Relaxed structures: V3Mo2Pd

Films of V3Mo2Pd were cut with (110) or (101) faces. Each has the bulk's composition, and bare surfaces. Indices refer to the conventional cell of the ordered crystal (P4/mmm). On the cubic axes of the simpler crystal in which Mo and Pd aren't told apart, (110) is of the type {110} and (101) is of the type {310}. The in-plane lattice was held at the bulk's, and all atoms relaxed.

The (110) surface of V3Mo2Pd (P4/mmm), 8.7 Å film, relaxed in r2SCAN:
24
Lattice="9.0801 0 0 0 4.3536 0 0 0 19.4897" pbc="T T F"
Mo 1.506 0 6.542
Mo 7.574 0 6.542
Pd 4.54 0 6.557
V 0 2.177 6.637
V 2.885 2.177 6.608
V 6.195 2.177 6.608
V 0 0 8.628
V 2.932 0 8.554
V 6.148 0 8.554
Mo 1.542 2.177 8.67
Mo 7.538 2.177 8.67
Pd 4.54 2.177 8.766
Pd 4.54 0 10.723
Mo 1.542 0 10.82
Mo 7.538 0 10.82
V 0 2.177 10.862
V 2.932 2.177 10.936
V 6.148 2.177 10.936
V 0 0 12.853
V 2.885 0 12.882
V 6.195 0 12.882
Mo 1.506 2.177 12.948
Pd 4.54 2.177 12.933
Mo 7.574 2.177 12.948

The (110) surface of V3Mo2Pd (P4/mmm), 8.7 Å film, relaxed in PBEsol:
24
Lattice="9.0033 0 0 0 4.3282 0 0 0 19.4897" pbc="T T F"
Mo 1.494 0 6.552
Pd 4.502 0 6.568
Mo 7.51 0 6.552
V 2.867 2.164 6.619
V 6.137 2.164 6.619
V 0 2.164 6.659
V 0 0 8.642
V 2.912 0 8.567
V 6.092 0 8.567
Mo 1.53 2.164 8.679
Mo 7.473 2.164 8.679
Pd 4.502 2.164 8.776
Pd 4.502 0 10.714
Mo 1.53 0 10.811
Mo 7.473 0 10.811
V 0 2.164 10.847
V 2.912 2.164 10.923
V 6.092 2.164 10.923
V 0 0 12.83
V 2.867 0 12.87
V 6.137 0 12.87
Mo 1.494 2.164 12.937
Pd 4.502 2.164 12.922
Mo 7.51 2.164 12.937

The (101) surface of V3Mo2Pd (P4/mmm), 8.7 Å film, spin-polarized, relaxed in r2SCAN:
18
Lattice="9.5877 0 0 0 3.0785 0 0 0 20.7069" pbc="T T F"
V 5.913 0 6.57
Mo 1.024 1.539 6.744
Pd 3.824 1.539 7.365
V 8.676 0 7.538
V 1.817 0 8.362
Mo 6.727 1.539 8.364
V 4.83 0 9.277
Mo 9.562 1.539 9.477
V 7.605 0 10.353
Pd 2.811 1.539 10.353
Mo 5.648 1.539 11.23
V 0.793 0 11.43
V 3.806 0 12.345
Mo 8.484 1.539 12.342
V 6.534 0 13.169
Pd 1.798 1.539 13.342
Mo 4.599 1.539 13.963
V 9.297 0 14.137

The (101) surface of V3Mo2Pd (P4/mmm), 8.7 Å film, spin-polarized, relaxed in PBEsol:
18
Lattice="9.5092 0 0 0 3.0605 0 0 0 20.7069" pbc="T T F"
V 5.862 0 6.698
Mo 1.054 1.53 6.761
Pd 3.814 1.53 7.354
V 8.643 0 7.552
V 1.824 0 8.385
Mo 6.683 1.53 8.386
V 4.778 0 9.302
Mo 9.501 1.53 9.469
V 7.543 0 10.353
Pd 2.788 1.53 10.353
Mo 5.585 1.53 11.238
V 0.798 0 11.405
V 3.753 0 12.321
Mo 8.403 1.53 12.321
V 6.443 0 13.155
Pd 1.763 1.53 13.352
Mo 4.522 1.53 13.946
V 9.224 0 14.009
